Relaxed structures: MoRh5Ga4

Films of MoRh5Ga4 were cut with (110) or (101) faces. Each has the bulk's composition, and bare surfaces. Indices refer to the conventional cell of the ordered crystal (P4/mmm). On the cubic axes of the simpler crystal in which Ga and Mo aren't told apart, (110) is of the type {110} and (101) is of the type {510}. The in-plane lattice was held at the bulk's, and all atoms relaxed.

MoRh5Ga4 (P4/mmm), relaxed in PBEsol:
{"group": "P4/mmm", "cell": {"a": 2.884, "c": 16.323}, "sites": [["Ga", "2g", 0, 0, 0.2085], ["Ga", "2g", 0, 0, 0.4029], ["Mo", "1a", 0, 0, 0], ["Rh", "1d", 0.5, 0.5, 0.5], ["Rh", "2h", 0.5, 0.5, 0.1115], ["Rh", "2h", 0.5, 0.5, 0.3059]]}

MoRh5Ga4 (P4/mmm), relaxed in r2SCAN+rVV10:
{"group": "P4/mmm", "cell": {"a": 2.892, "c": 16.241}, "sites": [["Ga", "2g", 0, 0, 0.209], ["Ga", "2g", 0, 0, 0.4031], ["Mo", "1a", 0, 0, 0], ["Rh", "1d", 0.5, 0.5, 0.5], ["Rh", "2h", 0.5, 0.5, 0.1128], ["Rh", "2h", 0.5, 0.5, 0.3069]]}

The (110) surface of MoRh5Ga4 (P4/mmm), 8.1 Å film, relaxed in r2SCAN:
40
Lattice="16.2978 0 0 0 4.1018 0 0 0 19.1063" pbc="T T F"
Ga 6.593 2.051 6.242
Ga 9.705 2.051 6.242
Ga 3.415 2.051 6.275
Ga 12.883 2.051 6.275
Rh 5.07 0 6.443
Rh 8.149 0 6.447
Rh 11.228 0 6.443
Rh 1.903 0 6.662
Rh 14.394 0 6.662
Mo 0 2.051 6.945
Mo 0 0 8.524
Ga 3.555 0 8.473
Ga 6.612 0 8.461
Ga 9.685 0 8.461
Ga 12.743 0 8.473
Rh 5.083 2.051 8.538
Rh 8.149 2.051 8.533
Rh 11.214 2.051 8.538
Rh 1.954 2.051 8.564
Rh 14.344 2.051 8.564
Rh 1.954 0 10.542
Rh 14.344 0 10.542
Rh 5.083 0 10.568
Rh 8.149 0 10.573
Rh 11.214 0 10.568
Mo 0 2.051 10.582
Ga 3.555 2.051 10.633
Ga 6.612 2.051 10.646
Ga 9.685 2.051 10.646
Ga 12.743 2.051 10.633
Mo 0 0 12.162
Rh 1.903 2.051 12.444
Rh 14.394 2.051 12.444
Rh 5.07 2.051 12.663
Rh 8.149 2.051 12.659
Rh 11.228 2.051 12.663
Ga 3.415 0 12.831
Ga 12.883 0 12.831
Ga 6.593 0 12.864
Ga 9.705 0 12.864

The (110) surface of MoRh5Ga4 (P4/mmm), 8.1 Å film, relaxed in PBEsol:
40
Lattice="16.322 0 0 0 4.079 0 0 0 19.1063" pbc="T T F"
Ga 6.605 2.04 6.239
Ga 9.717 2.04 6.239
Ga 3.421 2.04 6.288
Ga 12.901 2.04 6.288
Rh 5.076 0 6.466
Rh 8.161 0 6.465
Rh 11.246 0 6.466
Rh 1.886 0 6.68
Rh 14.436 0 6.68
Mo 0 2.04 6.939
Mo 0 0 8.547
Ga 3.552 0 8.481
Ga 6.621 0 8.47
Ga 9.701 0 8.47
Ga 12.77 0 8.481
Rh 5.085 2.04 8.543
Rh 8.161 2.04 8.538
Rh 11.237 2.04 8.543
Rh 1.93 2.04 8.572
Rh 14.392 2.04 8.572
Rh 1.93 0 10.534
Rh 14.392 0 10.534
Rh 5.085 0 10.563
Rh 8.161 0 10.569
Rh 11.237 0 10.563
Mo 0 2.04 10.559
Ga 3.552 2.04 10.626
Ga 6.621 2.04 10.637
Ga 9.701 2.04 10.637
Ga 12.77 2.04 10.626
Mo 0 0 12.167
Rh 1.886 2.04 12.426
Rh 14.436 2.04 12.426
Rh 5.076 2.04 12.641
Rh 8.161 2.04 12.641
Rh 11.246 2.04 12.641
Ga 3.421 0 12.819
Ga 12.901 0 12.819
Ga 6.605 0 12.867
Ga 9.717 0 12.867

The (110) surface of MoRh5Ga4 (P4/mmm), 8.1 Å film, relaxed in r2SCAN+rVV10:
40
Lattice="16.2383 0 0 0 4.0901 0 0 0 19.1063" pbc="T T F"
Ga 6.569 2.045 6.246
Ga 9.669 2.045 6.246
Ga 3.402 2.045 6.275
Ga 12.836 2.045 6.275
Rh 5.047 0 6.451
Rh 8.119 0 6.456
Rh 11.191 0 6.451
Rh 1.89 0 6.665
Rh 14.349 0 6.665
Mo 0 2.045 6.942
Mo 0 0 8.538
Ga 3.54 0 8.477
Ga 6.587 0 8.466
Ga 9.651 0 8.466
Ga 12.699 0 8.477
Rh 5.062 2.045 8.538
Rh 8.119 2.045 8.535
Rh 11.176 2.045 8.538
Rh 1.947 2.045 8.567
Rh 14.292 2.045 8.567
Rh 1.947 0 10.539
Rh 14.292 0 10.539
Rh 5.062 0 10.568
Rh 8.119 0 10.572
Rh 11.176 0 10.568
Mo 0 2.045 10.568
Ga 3.54 2.045 10.629
Ga 6.587 2.045 10.64
Ga 9.651 2.045 10.64
Ga 12.699 2.045 10.629
Mo 0 0 12.165
Rh 1.89 2.045 12.441
Rh 14.349 2.045 12.441
Rh 5.047 2.045 12.656
Rh 8.119 2.045 12.65
Rh 11.191 2.045 12.656
Ga 3.402 0 12.831
Ga 12.836 0 12.831
Ga 6.569 0 12.861
Ga 9.669 0 12.861

The (101) surface of MoRh5Ga4 (P4/mmm), 11.3 Å film, relaxed in r2SCAN:
40
Lattice="16.5538 0 0 0 2.9004 0 0 0 23.7889" pbc="T T F"
Ga 9.496 0 6.352
Rh 1.338 1.45 6.782
Ga 12.837 0 7.02
Rh 4.745 1.45 7.123
Rh 7.891 1.45 7.535
Rh 10.943 1.45 7.925
Ga 2.963 0 8.022
Mo 16.163 0 8.036
Ga 6.058 0 8.583
Rh 13.999 1.45 8.709
Ga 9.078 0 9.192
Rh 1.205 1.45 9.505
Ga 12.132 0 9.804
Rh 4.241 1.45 9.946
Rh 7.274 1.45 10.418
Mo 15.593 0 10.524
Rh 10.287 1.45 10.895
Ga 2.505 0 11.157
Rh 13.425 1.45 11.51
Ga 5.531 0 11.616
Ga 8.542 0 12.173
Rh 0.649 1.45 12.279
Ga 11.569 0 12.631
Rh 3.787 1.45 12.894
Mo 15.035 0 13.265
Rh 6.8 1.45 13.371
Rh 9.832 1.45 13.843
Ga 1.942 0 13.985
Rh 12.869 1.45 14.284
Ga 4.996 0 14.597
Rh 0.074 1.45 15.08
Ga 8.016 0 15.206
Ga 11.111 0 15.767
Mo 14.464 0 15.753
Rh 3.131 1.45 15.863
Rh 6.182 1.45 16.253
Rh 9.329 1.45 16.666
Ga 1.236 0 16.769
Rh 12.736 1.45 17.007
Ga 4.578 0 17.437

The (101) surface of MoRh5Ga4 (P4/mmm), 11.3 Å film, relaxed in PBEsol:
40
Lattice="16.5749 0 0 0 2.8843 0 0 0 23.7889" pbc="T T F"
Ga 9.506 0 6.374
Rh 1.335 1.442 6.808
Ga 12.861 0 7.041
Rh 4.749 1.442 7.144
Rh 7.884 1.442 7.554
Rh 10.952 1.442 7.949
Ga 2.963 0 8.042
Mo 16.181 0 8.046
Ga 6.061 0 8.606
Rh 14.039 1.442 8.746
Ga 9.089 0 9.201
Rh 1.187 1.442 9.52
Ga 12.148 0 9.811
Rh 4.235 1.442 9.953
Rh 7.282 1.442 10.425
Mo 15.611 0 10.539
Rh 10.302 1.442 10.904
Ga 2.5 0 11.162
Rh 13.462 1.442 11.515
Ga 5.536 0 11.617
Ga 8.556 0 12.172
Rh 0.629 1.442 12.274
Ga 11.591 0 12.626
Rh 3.789 1.442 12.885
Mo 15.056 0 13.25
Rh 6.809 1.442 13.364
Rh 9.856 1.442 13.836
Ga 1.944 0 13.978
Rh 12.905 1.442 14.269
Ga 5.002 0 14.588
Rh 0.052 1.442 15.043
Ga 8.031 0 15.183
Ga 11.129 0 15.747
Mo 14.486 0 15.743
Rh 3.14 1.442 15.839
Rh 6.207 1.442 16.235
Rh 9.343 1.442 16.645
Ga 1.23 0 16.748
Rh 12.757 1.442 16.981
Ga 4.586 0 17.415

The (101) surface of MoRh5Ga4 (P4/mmm), 11.3 Å film, relaxed in r2SCAN+rVV10:
40
Lattice="16.4938 0 0 0 2.8921 0 0 0 23.7889" pbc="T T F"
Ga 9.463 0 6.361
Rh 1.345 1.446 6.793
Ga 12.797 0 7.021
Rh 4.733 1.446 7.128
Rh 7.858 1.446 7.544
Rh 10.905 1.446 7.939
Ga 2.958 0 8.041
Mo 16.106 0 8.039
Ga 6.033 0 8.598
Rh 13.948 1.446 8.72
Ga 9.046 0 9.196
Rh 1.204 1.446 9.511
Ga 12.087 0 9.807
Rh 4.227 1.446 9.951
Rh 7.249 1.446 10.422
Mo 15.537 0 10.527
Rh 10.248 1.446 10.898
Ga 2.496 0 11.162
Rh 13.374 1.446 11.51
Ga 5.512 0 11.619
Ga 8.51 0 12.17
Rh 0.648 1.446 12.279
Ga 11.527 0 12.627
Rh 3.774 1.446 12.89
Mo 14.98 0 13.262
Rh 6.774 1.446 13.367
Rh 9.796 1.446 13.838
Ga 1.936 0 13.982
Rh 12.819 1.446 14.278
Ga 4.976 0 14.593
Rh 0.075 1.446 15.069
Ga 7.989 0 15.191
Ga 11.064 0 15.748
Mo 14.41 0 15.75
Rh 3.118 1.446 15.85
Rh 6.165 1.446 16.245
Rh 9.29 1.446 16.661
Ga 1.226 0 16.768
Rh 12.677 1.446 16.996
Ga 4.56 0 17.428
